In2Al2SiO8 (C2/m)

In2Al2SiO8 was built from Ga2Al2SiO8 (C2/m; itself made from Ga4GeO8 by substitution) by replacing Ga by In.

We optimised the atoms and lattice with plane-wave PBE in VASP, keeping the symmetry. For comparison we relaxed it with the machine-learned potential SevenNet-0.

Computing times, on virtual CPUs of a shared server
Method | k-points | One run
PBE (VASP) | 8×8×8 | 3 min on 6 CPUs
SevenNet-0 | n/a | under 1 s on 1 CPU
One run is the wall time to compute the 13-atom cell from scratch, at fixed geometry with those k-points, plus any analysis of its bands, orbitals and charges, which differs between methods.

In PBE, the valence edge lies off the points of symmetry and was only roughly located, which at times puts the hole mass 10% or more off.

The crystal is monoclinic (C2/m). Its primitive cell in extended XYZ format, in Å:
13
Lattice="-3.0033 0 0 1.5017 6.3361 0.0845 1.5017 0.5306 -7.6999" pbc="T T T"
O -1.502 2.812 -2.303
O 1.502 4.054 -5.312
O 0 5.195 -0.257
O 0 1.671 -7.358
O 0 5.591 -3.567
O 0 6.373 -5.943
O 0 0.494 -1.673
O 0 1.275 -4.049
Al -1.502 1.013 -2.76
Al 1.502 5.854 -4.856
Si 0 0 0
In 0 4.151 -2.041
In 0 2.716 -5.574

Al has 6 O at 1.86 to 2.00 Å; In has 4 O at 2.03 to 2.10 Å; Si has 6 O at 1.74 to 1.92 Å.

Band gap (eV): PBE gives 1.67
Formation energy (eV/atom): PBE gives −2.215, SevenNet-0 gives −2.254
Volume per atom (Å³): PBE gives 11.28, SevenNet-0 gives 11.33
Bulk modulus (GPa): SevenNet-0 gives 146
Harmonic-mean electron mass (m_e): PBE gives 0.317
Harmonic-mean hole mass (m_e): PBE gives 2.93

In PBE the gap is indirect; the valence edge is mainly O p; the conduction edge is mainly In s and O s.

At 0 K, SevenNet-0 finds no imaginary vibration in a supercell of 26 atoms.